Crystal record: TaCo5 (Cmmm)

The starting structure is a calculated one from the Alexandria database (agm002205835).

Method
The geometry is from PBEsol (VASP, 450 eV cutoff) under symmetry constraints. Single-point runs followed with r2SCAN (GPAW) and GAM (VASP).

Computing times, on virtual CPUs of a shared Intel Xeon server
Method | k-points | One run
PBEsol (VASP) | 11×11×10 | not given
GAM (VASP) | 11×11×10 | not given
r2SCAN (GPAW) | 11×11×10 | 15 min on 8 CPUs
One run is the wall time to compute the 6-atom cell from scratch, at fixed geometry with those k-points, plus any analysis of its bands, orbitals and charges, which differs between methods.

GAM is a nonseparable gradient functional of the Minnesota family, made for molecules, including those with transition metals. The density of states is a broadened average over interpolated bands, and can be 20% or more from the value at the Fermi level itself. The spins were started parallel.

Structure
The crystal is orthorhombic (Cmmm). Its primitive cell in fractional coordinates:
a, b, c = 5.642, 5.642, 3.545 Å; α, β, γ = 90°, 90°, 143.31°
Co 0.5 0.5 0.5
Co 0.6743 0.3257 0
Co 0.3257 0.6743 0
Co 0.8249 0.1751 0.5
Co 0.1751 0.8249 0.5
Ta 0 0 0

Properties
Property | Method and value
Formation energy (eV/atom) | PBEsol gives −0.113
Spin moment per atom (μB) | PBEsol gives 0.77, r2SCAN gives 1.05, GAM gives 1.01
Volume per atom (Å³) | PBEsol gives 11.23
Density of states within 0.4 eV of E_F (states/eV per atom) | PBEsol gives 1.14, r2SCAN gives 0.73, GAM gives 0.95

It has no band gap in PBEsol, and the states at the Fermi level are mainly Co d.